Relaxed structures: BaAl2Si2

Films of BaAl2Si2 with (101) faces were cut to different thicknesses. Each has the bulk's composition, and bare surfaces. The in-plane lattice was held at the bulk's, and all atoms relaxed.

BaAl2Si2 (I4/mmm), relaxed in PBEsol (our DFT code):
{"group": "I4/mmm", "cell": {"a": 4.261, "c": 11.688}, "sites": [["Al", "4d", 0, 0.5, 0.25], ["Ba", "2a", 0, 0, 0], ["Si", "4e", 0, 0, 0.371]]}

BaAl2Si2 (I4/mmm), relaxed in SOGGA (VASP):
{"group": "I4/mmm", "cell": {"a": 4.264, "c": 11.385}, "sites": [["Al", "4d", 0, 0.5, 0.25], ["Ba", "2a", 0, 0, 0], ["Si", "4e", 0, 0, 0.3745]]}

The (101) surface of BaAl2Si2 (I4/mmm), 4.0 Å film, relaxed in PBEsol (our DFT code):
5
Lattice="6.5728 0.0004 0 -1.3815 4.0309 0 0 0 15.9712" pbc="T T F"
Si 5.362 1.838 6.562
Al 3.521 3.459 7.085
Ba 1.382 0.474 7.986
Al 4.434 1.52 8.886
Si 2.593 3.141 9.409

The (101) surface of BaAl2Si2 (I4/mmm), 4.0 Å film, relaxed in SOGGA (VASP):
5
Lattice="6.4403 -0.0468 0 -1.3826 4.0342 0 0 0 15.9712" pbc="T T F"
Si 5.205 1.784 6.542
Al 3.377 3.411 7.06
Ba 1.35 0.463 7.986
Al 4.382 1.502 8.911
Si 2.553 3.129 9.429

The (101) surface of BaAl2Si2 (I4/mmm), 8.0 Å film, relaxed in PBEsol (our DFT code):
10
Lattice="6.5728 0.0004 0 -1.3815 4.0309 0 0 0 19.9743" pbc="T T F"
Si 5 1.714 6.677
Al 3.362 3.404 7.312
Ba 1.447 0.496 7.765
Al 4.565 1.565 9.161
Si 2.52 3.116 9.688
Si 0.244 2.336 10.287
Al 4.771 3.887 10.814
Ba 2.698 0.925 12.21
Al -0.598 2.047 12.663
Si 4.337 3.738 13.297

The (101) surface of BaAl2Si2 (I4/mmm), 8.0 Å film, relaxed in SOGGA (VASP):
10
Lattice="6.4403 -0.0468 0 -1.3826 4.0342 0 0 0 19.9743" pbc="T T F"
Si 4.889 1.676 6.657
Al 3.264 3.373 7.294
Ba 1.418 0.486 7.786
Al 4.467 1.531 9.14
Si 2.447 3.093 9.668
Si 0.222 2.33 10.306
Al 4.642 3.845 10.835
Ba 2.633 0.902 12.189
Al -0.595 2.05 12.68
Si 4.22 3.7 13.318

The (101) surface of BaAl2Si2 (I4/mmm), 12.0 Å film, relaxed in PBEsol (our DFT code):
15
Lattice="6.5728 0.0004 0 -1.3815 4.0309 0 0 0 23.9774" pbc="T T F"
Si 4.975 1.705 6.605
Al 3.317 3.389 7.221
Ba 1.36 0.466 7.862
Al 4.559 1.562 9.083
Si 2.539 3.122 9.615
Si 0.063 2.274 10.463
Al 4.642 3.843 10.97
Ba 2.764 0.947 11.989
Al -0.496 2.082 13.007
Si 4.082 3.651 13.515
Si 1.607 2.803 14.362
Al 0.968 0.332 14.895
Ba 4.167 1.428 16.115
Al 0.829 2.536 16.757
Si 0.552 0.189 17.373

The (101) surface of BaAl2Si2 (I4/mmm), 12.0 Å film, relaxed in SOGGA (VASP):
15
Lattice="6.4403 -0.0468 0 -1.3826 4.0342 0 0 0 23.9774" pbc="T T F"
Si 4.81 1.648 6.596
Al 3.168 3.34 7.224
Ba 1.296 0.444 7.864
Al 4.429 1.518 9.077
Si 2.415 3.082 9.624
Si 0.057 2.274 10.459
Al 4.512 3.8 10.971
Ba 2.701 0.926 11.989
Al -0.493 2.085 13.007
Si 3.962 3.612 13.518
Si 1.604 2.804 14.354
Al 0.973 0.333 14.9
Ba 4.106 1.407 16.113
Al 0.852 2.546 16.753
Si 0.592 0.203 17.381

The (101) surface of BaAl2Si2 (I4/mmm), 16.0 Å film, relaxed in PBEsol (our DFT code):
20
Lattice="6.5728 0.0004 0 -1.3815 4.0309 0 0 0 27.9805" pbc="T T F"
Si 5.003 1.715 6.678
Al 3.363 3.405 7.314
Ba 1.429 0.49 7.857
Al 4.592 1.574 9.162
Si 2.547 3.125 9.699
Si 0.203 2.322 10.408
Al 4.768 3.886 10.901
Ba 2.778 0.952 12.137
Al -0.455 2.096 12.915
Si 4.203 3.693 13.351
Si 1.324 2.706 14.629
Al 0.791 0.271 15.066
Ba 4.13 1.416 15.844
Al 0.76 2.513 17.079
Si 0.133 0.046 17.572
Si 2.98 3.273 18.282
Al 2.317 0.794 18.819
Ba 5.48 1.878 20.124
Al 2.164 2.994 20.666
Si 1.906 0.653 21.302

The (101) surface of BaAl2Si2 (I4/mmm), 16.0 Å film, relaxed in SOGGA (VASP):
20
Lattice="6.4403 -0.0468 0 -1.3826 4.0342 0 0 0 27.9805" pbc="T T F"
Si 4.84 1.659 6.649
Al 3.216 3.356 7.293
Ba 1.354 0.464 7.87
Al 4.456 1.527 9.134
Si 2.431 3.087 9.681
Si 0.145 2.304 10.424
Al 4.596 3.829 10.922
Ba 2.69 0.922 12.111
Al -0.486 2.087 12.93
Si 4.04 3.639 13.384
Si 1.33 2.71 14.596
Al 0.799 0.274 15.051
Ba 4.063 1.392 15.869
Al 0.774 2.519 17.058
Si 0.167 0.057 17.556
Si 2.939 3.261 18.3
Al 2.297 0.787 18.846
Ba 5.399 1.85 20.11
Al 2.153 2.992 20.688
Si 1.912 0.655 21.331
